Relaxed structures: Cd6S5Se

In Cd6S5Se, one Cd atom in 18 (site 1 of 6) was replaced by Zn or In. All runs used one cell of 36 atoms, in which the atoms and the lattice relaxed.

Zn substituting for Cd (site 1 of 6) in Cd6S5Se (Cm), 1 in 18, relaxed in r2SCAN (VASP):
36
Lattice="-2.5995 0 9.582 -7.6898 -6.2708 0.0052 7.6898 -6.2708 -0.0052" pbc="T T T"
Cd 4.116 -8.349 0.495
Cd -3.596 -6.271 0.475
Cd 4.116 -4.192 0.495
Cd 0.644 -6.271 1.02
Cd 0.594 -10.463 1.054
Cd 0.594 -2.079 1.054
S 1.885 -8.372 1.725
S -5.8 -6.271 1.728
S 1.885 -4.17 1.725
Se -1.679 -6.271 2.274
Se -1.705 -10.573 2.373
Se -1.705 -1.969 2.373
Cd -1.896 -8.382 3.831
Zn 5.792 -6.271 3.833
Cd -1.896 -4.16 3.831
Cd 2.306 -8.338 4.24
Cd 2.306 -4.204 4.24
Cd -5.503 -6.271 4.254
S 3.684 -6.271 4.882
S -4.18 -8.342 4.962
S -4.18 -4.199 4.962
S -7.813 -6.271 5.391
S 0.052 -8.352 5.468
S 0.052 -4.19 5.468
Cd -0.182 -10.458 6.877
Cd -0.165 -6.271 6.91
Cd -0.182 -2.084 6.877
Cd 3.984 -6.271 7.425
Cd -3.742 -8.361 7.471
Cd -3.742 -4.181 7.471
S -2.423 -10.445 8.118
S -2.42 -6.271 8.1
S -2.423 -2.097 8.118
S -6.013 -8.368 8.631
S 1.721 -6.271 8.615
S -6.013 -4.173 8.631

Zn substituting for Cd (site 1 of 6) in Cd6S5Se (Cm), 1 in 18, relaxed in PBEsol (GPAW):
36
Lattice="-2.5764 0 9.4769 -7.6099 -6.199 0.0083 7.6099 -6.199 -0.0083" pbc="T T T"
Cd 4.069 -8.254 0.486
Cd -3.561 -6.199 0.47
Cd 4.069 -4.144 0.486
Cd 0.59 -10.342 1.04
Cd 0.638 -6.199 1.007
Cd 0.59 -2.056 1.04
S 1.866 -8.276 1.705
S -5.74 -6.199 1.712
S 1.866 -4.122 1.705
Se -1.662 -6.199 2.247
Se -1.686 -10.447 2.341
Se -1.686 -1.951 2.341
Cd -1.879 -8.285 3.791
Zn 5.732 -6.199 3.793
Cd -1.879 -4.113 3.791
Cd 2.276 -8.243 4.194
Cd -5.443 -6.199 4.21
Cd 2.276 -4.155 4.194
S 3.635 -6.199 4.831
S -4.136 -8.248 4.909
S -4.136 -4.15 4.909
S -7.721 -6.199 5.341
S 0.049 -8.257 5.406
S 0.049 -4.141 5.406
Cd -0.183 -10.338 6.804
Cd -0.167 -6.199 6.832
Cd -0.183 -2.06 6.804
Cd 3.935 -6.199 7.345
Cd -3.706 -8.266 7.391
Cd -3.706 -4.132 7.391
S -2.4 -10.326 8.027
S -2.397 -6.199 8.009
S -2.4 -2.072 8.027
S -5.952 -8.273 8.537
S 1.698 -6.199 8.518
S -5.952 -4.125 8.537

In substituting for Cd (site 1 of 6) in Cd6S5Se (Cm), 1 in 18, relaxed in r2SCAN (VASP):
36
Lattice="-2.6407 0 9.6509 -7.7795 -6.3026 0.0139 7.7795 -6.3026 -0.0139" pbc="T T T"
Cd 4.125 -8.404 0.466
Cd -3.631 -6.303 0.489
Cd 4.125 -4.201 0.466
Cd 0.677 -10.503 1.004
Cd 0.64 -6.303 1.024
Cd 0.677 -2.102 1.004
S 1.917 -8.4 1.74
S -5.856 -6.303 1.747
S 1.917 -4.206 1.74
Se -1.681 -10.514 2.28
Se -1.695 -6.303 2.287
Se -1.681 -2.091 2.28
Cd -1.936 -8.396 3.876
In 5.838 -6.303 3.867
Cd -1.936 -4.21 3.876
Cd 2.242 -8.421 4.277
Cd -5.463 -6.303 4.276
Cd 2.242 -4.185 4.277
S -4.219 -8.414 5.004
S 3.535 -6.303 4.994
S -4.219 -4.191 5.004
S 0.003 -8.406 5.522
S -7.746 -6.303 5.514
S 0.003 -4.199 5.522
Cd -0.184 -10.496 6.969
Cd -0.183 -6.303 6.957
Cd -0.184 -2.109 6.969
Cd -3.789 -8.401 7.532
Cd 3.979 -6.303 7.538
Cd -3.789 -4.204 7.532
S -2.461 -10.509 8.15
S -2.455 -6.303 8.157
S -2.461 -2.097 8.15
S -6.074 -8.402 8.698
S 1.696 -6.303 8.688
S -6.074 -4.203 8.698

In substituting for Cd (site 1 of 6) in Cd6S5Se (Cm), 1 in 18, relaxed in PBEsol (GPAW):
36
Lattice="-2.6163 0 9.5426 -7.6948 -6.2289 0.0172 7.6948 -6.2289 -0.0172" pbc="T T T"
Cd 4.074 -8.305 0.458
Cd -3.595 -6.229 0.484
Cd 4.074 -4.153 0.458
Cd 0.672 -10.381 0.991
Cd 0.631 -6.229 1.012
Cd 0.672 -2.077 0.991
S 1.894 -8.3 1.72
S -5.791 -6.229 1.73
S 1.894 -4.157 1.72
Se -1.662 -10.379 2.244
Se -1.662 -2.079 2.244
Se -1.679 -6.229 2.262
Cd -1.918 -8.297 3.838
In 5.773 -6.229 3.815
Cd -1.918 -4.161 3.838
Cd 2.216 -8.324 4.227
Cd -5.404 -6.229 4.23
Cd 2.216 -4.134 4.227
S 3.488 -6.229 4.94
S -4.175 -8.316 4.952
S -4.175 -4.142 4.952
S 0.004 -8.307 5.459
S -7.654 -6.229 5.461
S 0.004 -4.151 5.459
Cd -0.188 -10.372 6.89
Cd -0.185 -6.229 6.879
Cd -0.188 -2.085 6.89
Cd -3.753 -8.302 7.451
Cd 3.934 -6.229 7.453
Cd -3.753 -4.155 7.451
S -2.437 -10.385 8.059
S -2.431 -6.229 8.066
S -2.437 -2.073 8.059
S -6.012 -8.304 8.601
S 1.676 -6.229 8.587
S -6.012 -4.154 8.601
